Relaxed structures: TaWSSe3

One point defect at a time was put into TaWSSe3: Se-on-S antisite; Ta vacancy. The perfect cell has 24 atoms. Its lattice was held, and the atoms relaxed.

TaWSSe3 (P3m1), relaxed in r2SCAN+D3(BJ) (VASP):
{"group": "P3m1", "cell": {"a": 3.34, "c": 12.811}, "sites": [["S", "1b", "1/3", "2/3", 0.1267], ["Se", "1b", "1/3", "2/3", 0.3728], ["Se", "1c", "2/3", "1/3", 0.62], ["Se", "1c", "2/3", "1/3", 0.8849], ["Ta", "1b", "1/3", "2/3", 0.7526], ["W", "1c", "2/3", "1/3", 0.2429]]}

A neutral Se-on-S antisite in TaWSSe3 (P3m1), 24-atom cell, relaxed in r2SCAN+D3(BJ) (VASP):
{"group": "P3m1", "cell": {"a": 6.68, "c": 12.811}, "sites": [["S", "3d", 0.5, 0, 0.8714], ["Se", "1a", 0, 0, 0.6279], ["Se", "1a", 0, 0, 0.8835], ["Se", "1c", "2/3", "1/3", 0.1154], ["Se", "1c", "2/3", "1/3", 0.381], ["Se", "3d", 0.1667, 0.3333, 0.3805], ["Se", "3d", 0.1669, 0.3339, 0.1161], ["Se", "3d", 0.5003, 0.0006, 0.6249], ["Ta", "1a", 0, 0, 0.248], ["Ta", "3d", 0.5005, 0.001, 0.2482], ["W", "1c", "2/3", "1/3", 0.7551], ["W", "3d", 0.1687, 0.3374, 0.7552]]}

A neutral Se-on-S antisite in TaWSSe3 (P3m1), 24-atom cell, relaxed in PBE+D3(BJ) (VASP):
{"group": "P3m1", "cell": {"a": 6.637, "c": 12.546}, "sites": [["S", "3d", 0, 0.5, 0.8748], ["Se", "1a", 0, 0, 0.6233], ["Se", "1a", 0, 0, 0.8874], ["Se", "1c", "2/3", "1/3", 0.1113], ["Se", "1c", "2/3", "1/3", 0.3858], ["Se", "3d", 0.1666, 0.3332, 0.3855], ["Se", "3d", 0.167, 0.3339, 0.1119], ["Se", "3d", 0.5004, 0.0007, 0.6203], ["Ta", "1a", 0, 0, 0.2484], ["Ta", "3d", 0.5003, 0.0007, 0.2486], ["W", "1c", "2/3", "1/3", 0.7552], ["W", "3d", 0.1686, 0.3373, 0.755]]}

A neutral Se-on-S antisite in TaWSSe3 (P3m1), 24-atom cell, relaxed in optB88-vdW (CP2K):
{"group": "P3m1", "cell": {"a": 6.746, "c": 13.04}, "sites": [["S", "3d", 0.5, 0, 0.8709], ["Se", "1a", 0, 0, 0.629], ["Se", "1a", 0, 0, 0.8836], ["Se", "1c", "2/3", "1/3", 0.1158], ["Se", "1c", "2/3", "1/3", 0.3798], ["Se", "3d", 0.1667, 0.3333, 0.3794], ["Se", "3d", 0.167, 0.334, 0.1166], ["Se", "3d", 0.5003, 0.0006, 0.6257], ["Ta", "1a", 0, 0, 0.2477], ["Ta", "3d", 0.5005, 0.0011, 0.2478], ["W", "1c", "2/3", "1/3", 0.7557], ["W", "3d", 0.1689, 0.3377, 0.7557]]}

A neutral Ta vacancy in TaWSSe3 (P3m1), 24-atom cell, relaxed in r2SCAN+D3(BJ) (VASP):
{"group": "P3m1", "cell": {"a": 6.68, "c": 12.811}, "sites": [["S", "1a", 0, 0, 0.8734], ["S", "3d", 0.5003, 0.0006, 0.8735], ["Se", "1a", 0, 0, 0.6277], ["Se", "1c", "2/3", "1/3", 0.1202], ["Se", "1c", "2/3", "1/3", 0.3743], ["Se", "3d", 0.1678, 0.3355, 0.3805], ["Se", "3d", 0.1683, 0.3366, 0.1136], ["Se", "3d", 0.5001, 0.0002, 0.6275], ["Ta", "3d", 0.0172, 0.5086, 0.247], ["W", "1c", "2/3", "1/3", 0.7574], ["W", "3d", 0.1667, 0.3335, 0.7576]]}

A neutral Ta vacancy in TaWSSe3 (P3m1), 24-atom cell, relaxed in optB88-vdW (CP2K):
{"group": "P3m1", "cell": {"a": 6.746, "c": 13.04}, "sites": [["S", "1a", 0, 0, 0.8733], ["S", "3d", 0.5002, 0.0004, 0.8735], ["Se", "1a", 0, 0, 0.6289], ["Se", "1c", "2/3", "1/3", 0.1197], ["Se", "1c", "2/3", "1/3", 0.3729], ["Se", "3d", 0.1678, 0.3357, 0.114], ["Se", "3d", 0.1681, 0.3361, 0.3789], ["Se", "3d", 0.5001, 0.0003, 0.6288], ["Ta", "3d", 0.0157, 0.5078, 0.246], ["W", "1c", "2/3", "1/3", 0.7584], ["W", "3d", 0.1668, 0.3335, 0.7584]]}
